Monoclinic W2Mo3Ni from first principles

The starting structure is that of Mo (Fm-3m), with 1/3 of the Mo replaced by W and 1/6 of the Mo replaced by Ni in one ordered arrangement.

How was it computed?
We optimised the atoms and lattice with plane-wave r2SCAN in our DFT code, keeping the symmetry. For comparison we relaxed it with the hybrid HSE06 (our DFT code), PBEsol (our DFT code) and the machine-learned potential MACE-MPA-0.

Computing times, on virtual CPUs of a shared AMD EPYC server
Method | k-points | One run
r2SCAN (our DFT code) | 15×15×5 | 3.6 min on 1 CPU
r2SCAN (VASP) | 15×15×5 | not given
PBEsol (our DFT code) | 15×15×5 | 2.2 min on 1 CPU
TASK (VASP) | 15×15×5 | not given
r2SCAN+rVV10 (our DFT code) | 15×15×5 | 2.2 min on 1 CPU
HSE06 (our DFT code) | 12×12×4 | 94 s on 8 CPUs
HISS (our DFT code) | 12×12×4 | 1.7 min on 8 CPUs
MACE-MPA-0 | n/a | under 1 s on 1 CPU
One run is the wall time to compute the 6-atom cell from scratch, at fixed geometry with those k-points, plus any analysis of its bands, orbitals and charges, which differs between methods.

A machine-learned potential finds that this structure, once disturbed, distorts and gains at least 155 meV per atom. The properties listed below are for a state with no moment on Ni. HSE06 tends to make a metal's bands too wide and its moments too large, so a GGA is often nearer to measurement. The density of states is a broadened average over interpolated bands, and can be 20% or more from the value at the Fermi level itself.

Where are the atoms?
The crystal is monoclinic (Cm). Its primitive cell in POSCAR format:
W2Mo3Ni
1.0
4.5443 -1.3145 -0.1997
4.5443 1.3145 -0.1997
-3.6103 0 7.7508
Ni Mo W
1 3 2
Direct
0.6668 0.6668 0.8298
0.015 0.015 0.9895
0.664 0.664 0.3341
0.3398 0.3398 0.1534
0.3233 0.3233 0.6813
0.991 0.991 0.512

What does the calculation predict?
Property | r2SCAN | HSE06 | PBEsol | MACE-MPA-0
Formation energy (eV/atom) | 0.312 | 0.381 | 0.272 | 0.262
Volume per atom (Å³) | 15.12 | 14.97 | 14.86 | 15.25
Density of states at E_F (states/eV per atom) | 0.78 | 0.54 | 0.85 | n/a

It has no band gap in r2SCAN, and the states at the Fermi level are mainly Mo d and W d. It has none in HSE06 or HISS either. The force field EAM has no result, as it relaxes the crystal to another structure.

What is known of its stability?
At 0 K, MACE-MPA-0 finds it unstable, with imaginary vibration at the zone centre (down to 70i cm⁻¹). In r2SCAN it is unstable against its elements.